Relaxed structures: Zr4AuGaN2

One point defect at a time was put into Zr4AuGaN2: Ga vacancy; Ga-on-Zr antisite (site 1 of 2). The perfect cell has 32 atoms. Its lattice was held, and the atoms relaxed.

A neutral Ga vacancy in Zr4AuGaN2 (P-6m2), 32-atom cell, relaxed in r2SCAN:
{"group": "P-6m2", "cell": {"a": 6.574, "c": 13.952}, "sites": [["Au", "1c", "1/3", "2/3", 0], ["Au", "3j", 0.332, 0.166, 0], ["Ga", "3k", 0.0061, 0.503, 0.5], ["N", "2i", "2/3", "1/3", 0.2544], ["N", "6n", 0.1682, 0.3363, 0.2513], ["Zr", "2g", 0, 0, 0.1645], ["Zr", "2h", "1/3", "2/3", 0.3415], ["Zr", "6n", 0.0001, 0.5001, 0.1619], ["Zr", "6n", 0.3312, 0.1656, 0.3428]]}

A neutral Ga vacancy in Zr4AuGaN2 (P-6m2), 32-atom cell, relaxed in PBEsol:
{"group": "P-6m2", "cell": {"a": 6.511, "c": 13.874}, "sites": [["Au", "1c", "1/3", "2/3", 0], ["Au", "3j", 0.3309, 0.1655, 0], ["Ga", "3k", 0.0105, 0.5053, 0.5], ["N", "2i", "2/3", "1/3", 0.2545], ["N", "6n", 0.1678, 0.3356, 0.2517], ["Zr", "2g", 0, 0, 0.1648], ["Zr", "2h", "1/3", "2/3", 0.3407], ["Zr", "6n", 0.332, 0.166, 0.3425], ["Zr", "6n", 0.5001, 0.0001, 0.1622]]}

A neutral Ga-on-Zr antisite (site 1 of 2) in Zr4AuGaN2 (P-6m2), 32-atom cell, relaxed in r2SCAN:
{"group": "P3m1", "cell": {"a": 6.574, "c": 13.952}, "sites": [["Au", "1a", 0, 0, 0.9987], ["Au", "3d", 0.0174, 0.5087, 0.9979], ["Ga", "1a", 0, 0, 0.4091], ["Ga", "1c", "2/3", "1/3", 0.4977], ["Ga", "3d", 0.1901, 0.3802, 0.5028], ["N", "1b", "1/3", "2/3", 0.2485], ["N", "1b", "1/3", "2/3", 0.751], ["N", "3d", 0.3328, 0.1664, 0.7497], ["N", "3d", 0.3529, 0.1765, 0.2389], ["Zr", "1a", 0, 0, 0.6557], ["Zr", "1c", "2/3", "1/3", 0.1448], ["Zr", "1c", "2/3", "1/3", 0.8409], ["Zr", "3d", 0.1642, 0.3285, 0.1632], ["Zr", "3d", 0.166, 0.332, 0.8378], ["Zr", "3d", 0.5019, 0.0038, 0.6597], ["Zr", "3d", 0.5039, 0.0078, 0.3347]]}

A neutral Ga-on-Zr antisite (site 1 of 2) in Zr4AuGaN2 (P-6m2), 32-atom cell, relaxed in PBEsol:
{"group": "P3m1", "cell": {"a": 6.511, "c": 13.874}, "sites": [["Au", "1a", 0, 0, 0.9991], ["Au", "3d", 0.0176, 0.5088, 0.9981], ["Ga", "1a", 0, 0, 0.3987], ["Ga", "1c", "2/3", "1/3", 0.4977], ["Ga", "3d", 0.1873, 0.3746, 0.5029], ["N", "1b", "1/3", "2/3", 0.2491], ["N", "1b", "1/3", "2/3", 0.7507], ["N", "3d", 0.3333, 0.1666, 0.7496], ["N", "3d", 0.3509, 0.1754, 0.2401], ["Zr", "1a", 0, 0, 0.6572], ["Zr", "1c", "2/3", "1/3", 0.1464], ["Zr", "1c", "2/3", "1/3", 0.8409], ["Zr", "3d", 0.1643, 0.3286, 0.1634], ["Zr", "3d", 0.1658, 0.3315, 0.8377], ["Zr", "3d", 0.5016, 0.0032, 0.6603], ["Zr", "3d", 0.5032, 0.0063, 0.3347]]}
